Relaxed structures: GaAlNAs

In GaAlNAs, one As atom in 8 was replaced by Se or Sb. All runs used one cell of 32 atoms, in which the atoms and the lattice relaxed.

GaAlNAs (P2221), relaxed in r2SCAN+SOC:
{"group": "P222_1", "cell": {"a": 5.027, "b": 5.046, "c": 5.061}, "sites": [["Al", "2d", 0.5, 0.3179, 0.75], ["As", "2a", 0.2609, 0, 0], ["Ga", "2c", 0, 0.2966, 0.25], ["N", "2b", 0.2628, 0.5, 0.5]]}

GaAlNAs (P2221), relaxed in HSE06:
{"group": "P222_1", "cell": {"a": 5.029, "b": 5.038, "c": 5.069}, "sites": [["Al", "2b", 0.3187, 0.5, 0.5], ["As", "2c", 0, 0.2613, 0.25], ["Ga", "2a", 0.2971, 0, 0], ["N", "2d", 0.5, 0.262, 0.75]]}

GaAlNAs (P2221), relaxed in HSE12s:
{"group": "P222_1", "cell": {"a": 5.02, "b": 5.022, "c": 5.052}, "sites": [["Al", "2b", 0.319, 0.5, 0.5], ["As", "2c", 0, 0.261, 0.25], ["Ga", "2a", 0.298, 0, 0], ["N", "2d", 0.5, 0.2619, 0.75]]}

Se substituting for As in GaAlNAs (P2221), 1 in 8, relaxed in r2SCAN:
32
Lattice="-5.0314 -5.0516 -5.0667 5.0314 5.0456 -5.0607 5.0314 -5.0516 -5.0667" pbc="T T T"
As 3.746 -5.065 -12.685
Al 2.527 -3.467 -11.4
Ga 5.023 -1.502 -11.378
As 1.305 -5.055 -10.13
N 3.694 -2.529 -10.134
Al 2.527 -6.642 -8.861
Ga -0.002 -3.564 -8.852
Ga 5.044 -3.547 -8.858
Al 7.555 -1.618 -8.873
Ga -0.035 -8.513 -8.816
Al 2.541 -1.657 -8.849
N 1.326 -7.573 -7.618
As -1.328 -5.052 -7.577
As 3.746 -5.044 -7.576
N 1.333 -2.53 -7.608
N 6.364 -2.528 -7.586
As 3.703 -0.005 -7.617
N 6.357 2.516 -7.577
Ga 4.997 3.455 -6.378
Al -2.49 -3.401 -6.346
Al 2.523 -3.439 -6.321
Ga 0.012 -1.51 -6.336
Ga 5.029 -1.494 -6.342
Al 2.504 1.596 -6.337
Se -3.75 -5.052 -5.067
As 1.317 -5.052 -5.067
N -1.338 -2.529 -5.06
N 3.72 -2.52 -5.051
As 1.306 -0.003 -5.064
N 3.72 2.514 -5.076
Ga -0.008 -3.556 -3.816
Al 2.504 -1.602 -3.79

Se substituting for As in GaAlNAs (P2221), 1 in 8, relaxed in PBEsol:
32
Lattice="-5.022 -5.0442 -5.0678 5.022 5.0372 -5.0606 5.022 -5.0442 -5.0678" pbc="T T T"
As 3.728 -5.061 -12.688
Al 2.525 -3.451 -11.403
Ga 5.016 -1.502 -11.381
As 1.311 -5.048 -10.132
N 3.702 -2.527 -10.137
Al 2.525 -6.645 -8.861
Ga -0.005 -3.56 -8.852
Ga 5.034 -3.54 -8.86
Al 2.535 -1.668 -8.852
Al 7.54 -1.635 -8.874
Ga -0.034 -8.501 -8.819
N 1.312 -7.56 -7.618
As -1.338 -5.047 -7.577
As 3.728 -5.035 -7.576
N 1.316 -2.527 -7.61
N 6.338 -2.524 -7.586
As 3.684 -0.004 -7.619
N 6.334 2.509 -7.578
Ga 4.988 3.45 -6.378
Al -2.487 -3.383 -6.344
Al 2.518 -3.416 -6.322
Ga 0.012 -1.511 -6.336
Ga 5.017 -1.492 -6.344
Al 2.499 1.609 -6.337
Se -3.737 -5.044 -5.068
As 1.327 -5.044 -5.068
N -1.32 -2.525 -5.059
N 3.726 -2.515 -5.054
As 1.313 -0.004 -5.064
N 3.726 2.507 -5.075
Ga -0.006 -3.549 -3.815
Al 2.499 -1.616 -3.792

Se substituting for As in GaAlNAs (P2221), 1 in 8, relaxed in r2SCAN+SOC:
32
Lattice="-5.031 -5.0516 -5.0666 5.031 5.0453 -5.0602 5.031 -5.0516 -5.0666" pbc="T T T"
As 3.746 -5.065 -12.684
Al 2.527 -3.468 -11.399
Ga 5.023 -1.502 -11.377
As 1.304 -5.055 -10.13
N 3.694 -2.53 -10.134
Al 2.527 -6.641 -8.861
Ga -0.003 -3.564 -8.852
Ga 5.043 -3.547 -8.858
Al 7.554 -1.619 -8.873
Ga -0.034 -8.512 -8.815
Al 2.541 -1.657 -8.848
N 1.325 -7.573 -7.618
As -1.328 -5.052 -7.577
As 3.746 -5.044 -7.576
N 1.333 -2.53 -7.608
N 6.364 -2.528 -7.585
As 3.703 -0.005 -7.617
N 6.356 2.515 -7.576
Ga 4.997 3.454 -6.378
Al -2.49 -3.4 -6.345
Al 2.523 -3.439 -6.321
Ga 0.012 -1.511 -6.336
Ga 5.028 -1.494 -6.342
Al 2.504 1.596 -6.337
Se -3.75 -5.052 -5.067
As 1.317 -5.052 -5.067
N -1.337 -2.528 -5.06
N 3.72 -2.52 -5.051
As 1.306 -0.003 -5.063
N 3.72 2.514 -5.076
Ga -0.008 -3.556 -3.816
Al 2.504 -1.602 -3.79

Se substituting for As in GaAlNAs (P2221), 1 in 8, relaxed in HSE06:
32
Lattice="-5.033 -5.0478 -5.0656 5.033 5.0423 -5.06 5.033 -5.0478 -5.0656" pbc="T T T"
As 3.744 -5.061 -12.683
Al 2.528 -3.457 -11.398
Ga 5.025 -1.505 -11.377
As 1.309 -5.051 -10.128
N 3.701 -2.527 -10.132
Al 2.528 -6.644 -8.859
Ga -0.003 -3.557 -8.85
Ga 5.045 -3.54 -8.857
Al 7.557 -1.625 -8.872
Ga -0.033 -8.505 -8.817
Al 2.541 -1.663 -8.847
N 1.319 -7.568 -7.616
As -1.333 -5.049 -7.575
As 3.744 -5.04 -7.574
N 1.327 -2.528 -7.607
N 6.36 -2.526 -7.584
As 3.7 -0.004 -7.616
N 6.352 2.514 -7.575
Ga 5 3.452 -6.374
Al -2.492 -3.39 -6.344
Al 2.524 -3.429 -6.319
Ga 0.012 -1.514 -6.334
Ga 5.03 -1.497 -6.341
Al 2.505 1.603 -6.336
Se -3.747 -5.048 -5.066
As 1.321 -5.048 -5.066
N -1.333 -2.527 -5.06
N 3.728 -2.518 -5.05
As 1.31 -0.003 -5.063
N 3.728 2.513 -5.075
Ga -0.008 -3.548 -3.815
Al 2.505 -1.609 -3.789

Se substituting for As in GaAlNAs (P2221), 1 in 8, relaxed in HSE12s:
32
Lattice="-5.0199 -5.0342 -5.0502 5.0199 5.0291 -5.045 5.0199 -5.0342 -5.0502" pbc="T T T"
As 3.735 -5.047 -12.644
Al 2.521 -3.446 -11.364
Ga 5.013 -1.505 -11.343
As 1.304 -5.037 -10.098
N 3.692 -2.519 -10.1
Ga -0.033 -8.48 -8.792
Al 2.521 -6.628 -8.832
Ga -0.003 -3.543 -8.824
Ga 5.031 -3.526 -8.83
Al 2.534 -1.66 -8.82
Al 7.537 -1.621 -8.845
N 1.314 -7.548 -7.593
As -1.328 -5.035 -7.552
As 3.735 -5.027 -7.551
N 1.323 -2.52 -7.584
N 6.343 -2.519 -7.561
As 3.692 -0.004 -7.593
N 6.334 2.509 -7.552
Ga 4.987 3.441 -6.354
Al -2.486 -3.38 -6.326
Al 2.518 -3.418 -6.301
Ga 0.011 -1.513 -6.315
Ga 5.016 -1.497 -6.322
Al 2.498 1.601 -6.318
Se -3.737 -5.034 -5.05
As 1.316 -5.034 -5.05
N 3.719 2.507 -5.06
N -1.328 -2.52 -5.045
N 3.719 -2.512 -5.035
As 1.305 -0.003 -5.048
Ga -0.007 -3.534 -3.803
Al 2.498 -1.606 -3.778

Sb substituting for As in GaAlNAs (P2221), 1 in 8, relaxed in r2SCAN:
32
Lattice="-5.0507 -5.0833 -5.0823 5.0507 5.0897 -5.0887 5.0507 -5.0833 -5.0823" pbc="T T T"
As 3.727 -5.092 -12.701
Al 2.528 -3.469 -11.442
Ga 5.048 -1.489 -11.423
As 1.317 -5.08 -10.168
N 3.751 -2.57 -10.169
Al 2.528 -6.692 -8.894
Ga -0.003 -3.585 -8.893
Ga 5.079 -3.585 -8.895
Al 7.58 -1.599 -8.928
Ga -0.065 -8.558 -8.831
Al 2.582 -1.719 -8.846
N 6.39 -2.506 -7.658
N 6.376 2.518 -7.651
N 1.325 -7.595 -7.602
As -1.322 -5.08 -7.616
As 3.727 -5.069 -7.635
N 1.339 -2.571 -7.596
As 3.729 0.003 -7.637
Al -2.469 -3.358 -6.407
Ga 0.028 -1.492 -6.358
Ga 5.047 -1.492 -6.36
Al 2.505 1.608 -6.365
Ga 4.986 3.481 -6.422
Al 2.53 -3.478 -6.325
Sb -3.744 -5.083 -5.082
As 1.316 -5.083 -5.082
N -1.3 -2.507 -5.084
N 3.698 -2.51 -5.072
As 1.326 0.003 -5.086
N 3.698 2.516 -5.099
Ga -0.002 -3.588 -3.83
Al 2.505 -1.601 -3.806

Sb substituting for As in GaAlNAs (P2221), 1 in 8, relaxed in PBEsol:
32
Lattice="-5.0148 -5.117 -5.0587 5.0148 5.1244 -5.066 5.0148 -5.117 -5.0587" pbc="T T T"
As 3.697 -5.133 -12.643
Al 2.515 -3.472 -11.395
Ga 5.012 -1.505 -11.368
As 1.315 -5.113 -10.121
N 3.737 -2.589 -10.127
Ga 5.049 -3.6 -8.857
Al 7.527 -1.625 -8.89
Ga -0.07 -8.595 -8.783
Al 2.515 -6.755 -8.847
Ga -0.01 -3.596 -8.846
Al 2.566 -1.761 -8.805
N 1.305 -7.642 -7.567
As -1.33 -5.115 -7.568
As 3.697 -5.094 -7.599
N 1.315 -2.591 -7.561
N 6.33 -2.519 -7.622
As 3.685 0.005 -7.615
N 6.32 2.533 -7.617
Al -2.449 -3.349 -6.378
Ga 4.945 3.485 -6.401
Al 2.512 -3.484 -6.294
Ga 0.034 -1.509 -6.326
Ga 5.004 -1.513 -6.338
Al 2.486 1.635 -6.34
Sb -3.711 -5.117 -5.059
As 1.32 -5.117 -5.059
N -1.278 -2.521 -5.057
As 1.334 0.004 -5.062
N 3.683 2.53 -5.076
N 3.683 -2.523 -5.049
Ga -0.002 -3.605 -3.816
Al 2.486 -1.627 -3.785

Sb substituting for As in GaAlNAs (P2221), 1 in 8, relaxed in r2SCAN+SOC:
32
Lattice="-5.0501 -5.0833 -5.0819 5.0501 5.0895 -5.0881 5.0501 -5.0833 -5.0819" pbc="T T T"
As 3.727 -5.092 -12.699
Al 2.528 -3.468 -11.44
Ga 5.048 -1.49 -11.422
As 1.316 -5.08 -10.167
N 3.75 -2.569 -10.168
Al 2.528 -6.692 -8.893
Ga -0.003 -3.583 -8.893
Ga 5.079 -3.585 -8.895
Al 7.579 -1.598 -8.927
Ga -0.065 -8.559 -8.83
Al 2.582 -1.718 -8.845
N 6.389 -2.506 -7.657
N 6.375 2.519 -7.65
N 1.325 -7.596 -7.602
As -1.32 -5.08 -7.617
As 3.727 -5.069 -7.635
N 1.339 -2.571 -7.595
As 3.73 0.003 -7.635
Al -2.468 -3.359 -6.407
Ga 0.028 -1.492 -6.357
Ga 5.047 -1.494 -6.359
Al 2.504 1.607 -6.364
Ga 4.985 3.482 -6.422
Al 2.529 -3.479 -6.325
Sb -3.744 -5.083 -5.082
As 1.315 -5.083 -5.082
N -1.3 -2.508 -5.084
N 3.697 -2.511 -5.071
As 1.325 0.003 -5.085
N 3.697 2.517 -5.099
Ga -0.003 -3.588 -3.829
Al 2.504 -1.601 -3.806

Sb substituting for As in GaAlNAs (P2221), 1 in 8, relaxed in HSE06:
32
Lattice="-5.0559 -5.0731 -5.085 5.0559 5.0784 -5.0904 5.0559 -5.0731 -5.085" pbc="T T T"
As 3.728 -5.081 -12.707
Al 2.53 -3.457 -11.446
Ga 5.052 -1.491 -11.427
As 1.322 -5.07 -10.173
N 3.758 -2.565 -10.173
Al 2.53 -6.684 -8.899
Ga -0.002 -3.574 -8.899
Ga 5.085 -3.574 -8.898
Al 2.582 -1.718 -8.852
Al 7.589 -1.602 -8.932
Ga -0.062 -8.54 -8.838
N 6.392 -2.502 -7.66
N 6.377 2.513 -7.654
N 1.321 -7.58 -7.606
As -1.324 -5.069 -7.622
As 3.728 -5.06 -7.639
N 1.336 -2.566 -7.6
As 3.732 0.001 -7.639
Al -2.474 -3.35 -6.409
Ga 0.029 -1.493 -6.362
Ga 5.054 -1.493 -6.361
Al 2.507 1.609 -6.368
Ga 4.994 3.472 -6.422
Al 2.533 -3.466 -6.329
Sb -3.745 -5.073 -5.085
As 1.32 -5.073 -5.085
N -1.297 -2.503 -5.088
N 3.706 -2.505 -5.074
As 1.329 0.003 -5.088
N 3.706 2.51 -5.101
Ga -0.004 -3.576 -3.833
Al 2.507 -1.604 -3.808

Sb substituting for As in GaAlNAs (P2221), 1 in 8, relaxed in HSE12s:
32
Lattice="-5.0429 -5.06 -5.0707 5.0429 5.0649 -5.0757 5.0429 -5.06 -5.0707" pbc="T T T"
As 3.721 -5.067 -12.672
Al 2.523 -3.448 -11.414
Ga 5.039 -1.491 -11.394
As 1.317 -5.057 -10.144
N 3.749 -2.558 -10.144
Al 2.523 -6.667 -8.874
Ga -0.002 -3.562 -8.874
Ga 5.072 -3.561 -8.873
Al 7.569 -1.599 -8.907
Ga -0.061 -8.513 -8.813
Al 2.575 -1.715 -8.827
N 1.317 -7.561 -7.585
As -1.32 -5.056 -7.6
As 3.721 -5.048 -7.616
N 1.332 -2.56 -7.579
N 6.375 -2.495 -7.638
As 3.723 0.001 -7.617
N 6.36 2.506 -7.632
Al -2.468 -3.34 -6.39
Ga 4.982 3.458 -6.404
Al 2.526 -3.456 -6.311
Ga 0.029 -1.494 -6.344
Ga 5.041 -1.493 -6.343
Al 2.5 1.606 -6.349
Sb -3.737 -5.06 -5.071
As 1.315 -5.06 -5.071
N -1.294 -2.497 -5.074
N 3.698 -2.498 -5.06
As 1.324 0.002 -5.073
N 3.698 2.503 -5.087
Ga -0.004 -3.564 -3.823
Al 2.5 -1.601 -3.797
